Relaxed structures: CaMgGe

In CaMgGe, a fraction x of the Mg atoms was replaced by Pb. Every composition used one cell of 12 atoms with 4 of these sites, and the atoms and the lattice relaxed.

Ca2MgPbGe2 (P-4m2), relaxed in PBE:
{"group": "P-4m2", "cell": {"a": 4.941, "c": 6.997}, "sites": [["Ca", "1b", 0.5, 0.5, 0], ["Ca", "1d", 0, 0, 0.5], ["Ge", "2g", 0, 0.5, 0.2347], ["Mg", "1a", 0, 0, 0], ["Pb", "1c", 0.5, 0.5, 0.5]]}

CaPbGe (F-43m), relaxed in PBE:
{"group": "F-43m", "cell": {"a": 7.194}, "sites": [["Ca", "4d", 0.25, 0.25, 0.75], ["Ge", "4a", 0, 0, 0], ["Pb", "4c", 0.25, 0.25, 0.25]]}
